Relaxed structures: MgGeO3

The amount of B in MgGeO3 was varied, by putting it in place of one Ge atom in cells of 40 and 20 atoms. In each cell the atoms and the lattice relaxed.

MgGeO3 (C2/c), relaxed in HISS:
{"group": "C2/c", "cell": {"a": 9.576, "b": 8.908, "c": 5.14, "beta": 100.99}, "sites": [["Ge", "8f", 0.1995, 0.4057, 0.7895], ["Mg", "4e", 0, 0.0927, 0.75], ["Mg", "4e", 0, 0.2681, 0.25], ["O", "8f", 0.1169, 0.2577, 0.6192], ["O", "8f", 0.1171, 0.0906, 0.1315], ["O", "8f", 0.1402, 0.4318, 0.0958]]}

B substituting for Ge in MgGeO3 (C2/c), 12.5% B, spin-polarized, relaxed in HSE06:
40
Lattice="-3.7802 -4.4972 -5.0102 -3.7694 4.4679 -4.9923 5.7398 4.4789 -5.0186" pbc="T T T"
Mg -2.083 3.595 -13.752
O -1.346 3.623 -11.823
Ge 0.363 3.61 -11.508
Mg -2.637 2.073 -11.241
O 1.069 2.297 -10.683
O -4.045 0.609 -10.557
O 0.745 5.064 -10.526
O -1.849 2.091 -9.37
O -6.585 0.758 -9.346
O -1.837 5.272 -9.329
Ge -4.895 0.846 -8.991
Ge -0.134 5.288 -8.988
Mg 1.74 2.374 -8.797
Mg -3.097 3.622 -8.785
Ge -1.224 0.762 -8.471
O 0.493 0.785 -8.202
O -4.291 2.145 -8.077
O 0.421 6.627 -8.096
O -4.487 -0.632 -8.03
O 0.255 3.815 -8.038
O 2.72 5.047 -7.091
O -1.992 0.501 -6.871
O 2.45 2.268 -6.926
O -2.316 3.662 -6.861
O -2.153 -1.897 -6.696
Ge -0.626 3.613 -6.485
Mg 1.158 0.802 -6.272
Mg -3.486 1.989 -6.239
Ge 3.064 3.612 -6.076
B -1.586 -0.665 -5.963
O -0.182 -0.791 -5.728
O 4.751 3.63 -5.67
O -0.023 2.302 -5.596
O -2.384 -0.577 -4.695
O 2.182 3.832 -4.511
O -2.777 2.187 -4.383
Mg 0.76 2.442 -3.766
Ge -2.111 0.815 -3.622
O -0.431 0.854 -3.136
Mg 0.209 0.738 -1.222

B substituting for Ge in MgGeO3 (C2/c), 12.5% B, spin-polarized, relaxed in PBEsol:
40
Lattice="-3.7648 -4.4795 -5.0387 -3.7873 4.4747 -5.0173 5.6821 4.4502 -5.0113" pbc="T T T"
Mg -2.137 3.623 -13.808
O -1.419 3.628 -11.862
Ge 0.299 3.604 -11.549
Mg -2.669 2.057 -11.292
O 0.994 2.274 -10.705
O -4.032 0.617 -10.607
O 0.705 5.065 -10.567
O -6.597 0.785 -9.393
O -1.866 2.111 -9.411
O -1.893 5.255 -9.369
Ge -4.897 0.86 -9.041
Ge -0.184 5.274 -9.017
Mg 1.74 2.411 -8.821
Mg -3.132 3.63 -8.825
Ge -1.256 0.774 -8.485
O 0.473 0.802 -8.217
O -4.492 -0.634 -8.086
O -4.307 2.162 -8.105
O 0.247 3.796 -8.07
O 0.355 6.633 -8.124
O 2.643 5.063 -7.079
O -2.043 0.497 -6.882
O 2.421 2.254 -6.932
O -2.334 3.657 -6.895
O -2.21 -1.922 -6.719
Ge -0.638 3.587 -6.502
Mg 1.118 0.792 -6.284
Mg -3.494 1.996 -6.268
Ge 3.031 3.61 -6.074
B -1.656 -0.738 -6.003
O -0.232 -0.822 -5.745
O 4.729 3.629 -5.677
O -0.054 2.276 -5.579
O -2.442 -0.606 -4.69
O 2.141 3.815 -4.499
O -2.792 2.203 -4.403
Mg 0.763 2.448 -3.723
Ge -2.124 0.816 -3.641
O -0.437 0.84 -3.15
Mg 0.276 0.787 -1.246

B substituting for Ge in MgGeO3 (C2/c), 12.5% B, spin-polarized, relaxed in r2SCAN:
40
Lattice="-3.772 -4.4768 -5.0247 -3.7783 4.4591 -5.0042 5.6942 4.4519 -5.0022" pbc="T T T"
Mg -2.125 3.6 -13.767
O -1.389 3.616 -11.834
Ge 0.321 3.599 -11.52
Mg -2.652 2.052 -11.261
O 1.032 2.283 -10.691
O -4.042 0.612 -10.583
O 0.713 5.055 -10.538
O -6.586 0.766 -9.371
O -1.862 2.095 -9.384
O -1.872 5.247 -9.344
Ge -4.895 0.851 -9.016
Ge -0.17 5.27 -8.996
Mg 1.732 2.389 -8.802
Mg -3.118 3.614 -8.8
Ge -1.251 0.766 -8.468
O 0.469 0.79 -8.2
O -4.485 -0.633 -8.061
O -4.303 2.148 -8.089
O 0.245 3.795 -8.052
O 0.369 6.614 -8.098
O 2.661 5.048 -7.062
O -2.03 0.498 -6.868
O 2.424 2.257 -6.919
O -2.326 3.65 -6.877
O -2.19 -1.915 -6.696
Ge -0.636 3.589 -6.493
Mg 1.132 0.793 -6.274
Mg -3.495 1.989 -6.251
Ge 3.029 3.601 -6.059
B -1.626 -0.694 -5.968
O -0.217 -0.806 -5.729
O 4.718 3.621 -5.658
O -0.048 2.28 -5.589
O -2.423 -0.594 -4.678
O 2.145 3.81 -4.49
O -2.787 2.189 -4.39
Mg 0.745 2.434 -3.75
Ge -2.126 0.816 -3.623
O -0.444 0.841 -3.139
Mg 0.239 0.751 -1.232

B substituting for Ge in MgGeO3 (C2/c), 12.5% B, spin-polarized, relaxed in HISS:
40
Lattice="-3.7715 -4.4727 -4.9914 -3.7573 4.4408 -4.9737 5.7129 4.4555 -4.9903" pbc="T T T"
Mg -2.084 3.577 -13.692
O -1.341 3.602 -11.772
Ge 0.355 3.591 -11.456
Mg -2.631 2.062 -11.194
O 1.047 2.285 -10.634
O -4.041 0.599 -10.511
O 0.731 5.033 -10.476
O -6.559 0.751 -9.312
O -1.851 2.074 -9.325
O -1.827 5.245 -9.287
Ge -4.882 0.841 -8.956
Ge -0.137 5.26 -8.948
Mg 1.722 2.359 -8.755
Mg -3.089 3.604 -8.748
Ge -1.227 0.755 -8.435
O 0.476 0.779 -8.165
O 0.417 6.588 -8.062
O -4.478 -0.623 -7.996
O -4.283 2.132 -8.049
O 0.244 3.801 -8
O 2.705 5.01 -7.059
O 2.434 2.255 -6.889
O -1.987 0.494 -6.849
O -2.306 3.642 -6.833
O -2.154 -1.896 -6.673
Ge -0.628 3.594 -6.459
Mg 1.148 0.793 -6.242
Mg -3.48 1.981 -6.215
Ge 3.043 3.59 -6.044
B -1.58 -0.655 -5.934
O -0.187 -0.783 -5.699
O -0.029 2.291 -5.577
O 4.717 3.609 -5.638
O -2.379 -0.571 -4.676
O 2.172 3.815 -4.49
O -2.766 2.171 -4.364
Mg 0.747 2.427 -3.753
Ge -2.109 0.807 -3.605
O -0.442 0.85 -3.122
Mg 0.203 0.732 -1.215

B substituting for Ge in MgGeO3 (C2/c), 25% B, spin-polarized, relaxed in HSE06:
20
Lattice="0.9565 -0.0204 -4.9397 -4.6812 -4.4956 -0.0122 -4.6797 4.4964 0.0233" pbc="T T T"
O -2.419 -0.614 -4.588
O -7.477 0.764 -4.267
O -2.806 2.119 -4.26
Ge -5.778 0.837 -3.969
Mg -3.869 -2.044 -3.755
Mg -4.06 3.618 -3.702
Ge -2.144 0.751 -3.457
O -0.434 0.849 -3.114
O -5.355 -0.653 -3.048
O -5.274 2.147 -3.017
O -2.936 0.484 -1.852
O -7.952 -0.845 -1.795
O -3.105 -1.911 -1.669
Ge -6.243 -0.868 -1.511
Mg -4.564 -3.796 -1.217
Mg -4.442 2.003 -1.201
B -2.565 -0.677 -0.937
O -5.556 -2.164 -0.663
O -1.171 -0.816 -0.688
O -5.893 0.622 -0.577

B substituting for Ge in MgGeO3 (C2/c), 25% B, spin-polarized, relaxed in PBEsol:
20
Lattice="0.9448 -0.0265 -4.9519 -4.6304 -4.4696 -0.0192 -4.6786 4.5223 0.0178" pbc="T T T"
O -2.429 -0.617 -4.586
O -7.456 0.793 -4.29
O -2.807 2.15 -4.275
Ge -5.747 0.86 -3.998
Mg -3.796 -2.006 -3.721
Mg -4.074 3.659 -3.732
Ge -2.151 0.764 -3.463
O -5.309 -0.637 -3.079
O -0.43 0.86 -3.126
O -5.273 2.189 -3.034
O -7.911 -0.8 -1.817
O -2.952 0.507 -1.847
O -3.117 -1.912 -1.661
Ge -6.193 -0.839 -1.532
Mg -4.461 -3.729 -1.245
Mg -4.424 2.031 -1.216
B -2.586 -0.71 -0.958
O -1.169 -0.813 -0.708
O -5.523 -2.147 -0.65
O -5.836 0.657 -0.596

B substituting for Ge in MgGeO3 (C2/c), 25% B, spin-polarized, relaxed in r2SCAN:
20
Lattice="0.9438 -0.0236 -4.9437 -4.6499 -4.4694 -0.0212 -4.672 4.4948 0.0157" pbc="T T T"
O -2.432 -0.619 -4.582
O -7.458 0.772 -4.288
O -2.804 2.128 -4.271
Ge -5.758 0.848 -3.989
Mg -3.839 -2.022 -3.749
Mg -4.061 3.628 -3.719
Ge -2.152 0.755 -3.459
O -5.323 -0.642 -3.07
O -0.439 0.849 -3.118
O -5.274 2.164 -3.028
O -2.948 0.495 -1.85
O -7.918 -0.82 -1.817
O -3.109 -1.916 -1.669
Ge -6.208 -0.85 -1.529
Mg -4.507 -3.756 -1.237
Mg -4.428 2.012 -1.213
B -2.571 -0.69 -0.945
O -5.526 -2.148 -0.669
O -1.169 -0.812 -0.696
O -5.857 0.641 -0.594

B substituting for Ge in MgGeO3 (C2/c), 25% B, spin-polarized, relaxed in HISS:
20
Lattice="0.9494 -0.0202 -4.9194 -4.6701 -4.4694 -0.0166 -4.6625 4.4639 0.0197" pbc="T T T"
O -2.413 -0.611 -4.576
O -7.449 0.757 -4.256
O -2.799 2.098 -4.242
Ge -5.761 0.83 -3.957
Mg -3.876 -2.038 -3.751
Mg -4.043 3.596 -3.688
Ge -2.138 0.74 -3.447
O -0.443 0.842 -3.101
O -5.346 -0.645 -3.034
O -5.256 2.13 -3.012
O -2.924 0.469 -1.856
O -7.922 -0.84 -1.796
O -3.099 -1.914 -1.671
Ge -6.226 -0.865 -1.508
Mg -4.552 -3.774 -1.215
Mg -4.433 1.997 -1.198
B -2.552 -0.671 -0.933
O -5.555 -2.155 -0.666
O -1.167 -0.812 -0.683
O -5.879 0.611 -0.574
